Orthorhombic MgNb2O6 from first principles

MgNb2O6 was derived from MgNb2O6 (P42/mnm; itself made from MgTa2O6 by substitution) by rearranging the Mg and Nb atoms into a pattern of space group Cmmm.

How was it computed?
VASP relaxed the cell in PBEsol, with PBE PAW potentials (O, Mg, Nb_sv), a 520 eV cutoff, Gaussian smearing of 0.02 eV. A copy was also relaxed with the machine-learned potential SevenNet-0.

Computing times, on virtual CPUs of a shared server
Method | k-points | One run
PBEsol (VASP) | 5×5×3 | 2.7 min on 2 CPUs
SevenNet-0 | n/a | under 1 s on 1 CPU
One run is the wall time to compute the 18-atom cell from scratch, at fixed geometry with those k-points, plus any analysis of its bands, orbitals and charges, which differs between methods.

A machine-learned potential finds that this structure, once disturbed, distorts and gains at least 8 meV per atom.

What does the calculation predict?
Property | PBEsol | SevenNet-0
Band gap (eV) | 2.30 | n/a
Formation energy (eV/atom) | −2.787 | −2.599
Volume per atom (Å³) | 11.41 | 11.95
Bulk modulus (GPa) | n/a | 161

In PBEsol the gap is nearly direct; the valence edge is mainly O p; the conduction edge is mainly Nb d.

What is known of its stability?
At 0 K, SevenNet-0 finds it unstable, with imaginary vibration at the zone centre (down to 119i cm⁻¹). In PBEsol another ordering, of space group P42/mnm, lies 36 meV/atom lower.

Where are the atoms?
data_MgNb2O6
_symmetry_space_group_name_H-M 'Cmmm'
_symmetry_Int_Tables_number 65
_cell_length_a 6.599
_cell_length_b 6.721
_cell_length_c 9.26
_cell_angle_alpha 90
_cell_angle_beta 90
_cell_angle_gamma 90
loop_
_atom_site_label
_atom_site_fract_x
_atom_site_fract_y
_atom_site_fract_z
O1 0 0.1979 0.5
O2 0 0.1898 0.1735
O3 0.2876 0 0
O4 0.2989 0 0.3445
Mg1 0 0.5 0.1587
Nb1 0 0 0.3253
Nb2 0 0 0
Nb3 0 0.5 0.5

Mg has 6 O at 2.03 to 2.17 Å; Nb has 6 O at 1.90 to 2.09 Å.